Tetragonal Pt2Ni2Si3Ge from first principles

This crystal was derived from PdNiSi2 (Pmm2; itself made from NiSi by substitution) by replacing Pd by Pt, then replacing 25% of the Si by Ge in an ordered pattern.

How was it computed?
VASP relaxed the cell in PBEsol, with PBE PAW potentials (Si, Ni, Ge_d, Pt), a 500 eV cutoff, Gaussian smearing of 0.1 eV. A copy was also relaxed with the machine-learned potential PET-OMat-S.

Computing times, on virtual CPUs of a shared server
Method | k-points | One run
PBEsol (VASP) | 8×8×8 | 2.5 min on 1 CPU
PET-OMat-S | n/a | under 1 s on 1 CPU
One run is the wall time to compute the 8-atom cell from scratch, at fixed geometry with those k-points, plus any analysis of its bands, orbitals and charges, which differs between methods.

The density of states is a broadened average over interpolated bands, and can be 20% or more from the value at the Fermi level itself. The properties listed below are for a state with no moment on Ni. A review of the runs doubts the density of states, as the average over energy may be far from the value at the Fermi level itself, and can even change the other way.

Where are the atoms?
The crystal is tetragonal, I4mm (No. 107), with a = 4.658 Å, c = 9.802 Å. Its sites are Ge 2a (0, 0, 0.083); Si 2a (0, 0, 0.583), 4b (0, 1/2, 0.423); Ni 4b (0, 1/2, 0.163); Pt 2a (0, 0, 0.336), 2a (0, 0, 0.825).

What does the calculation predict?
Property | PBEsol | PET-OMat-S
Formation energy (eV/atom) | −0.499 | −0.419
Volume per atom (Å³) | 13.29 | 13.71
Bulk modulus (GPa) | n/a | 158
Density of states within 0.4 eV of E_F (states/eV per atom) | 0.25 | n/a

It has no band gap in PBEsol.

What is known of its stability?
At 0 K, PET-OMat-S finds no imaginary vibration in a supercell of 64 atoms. Its PBEsol energy of mixing from PtNiSi2 and PtNiGe2 in the P4mm structure is +8 meV/atom.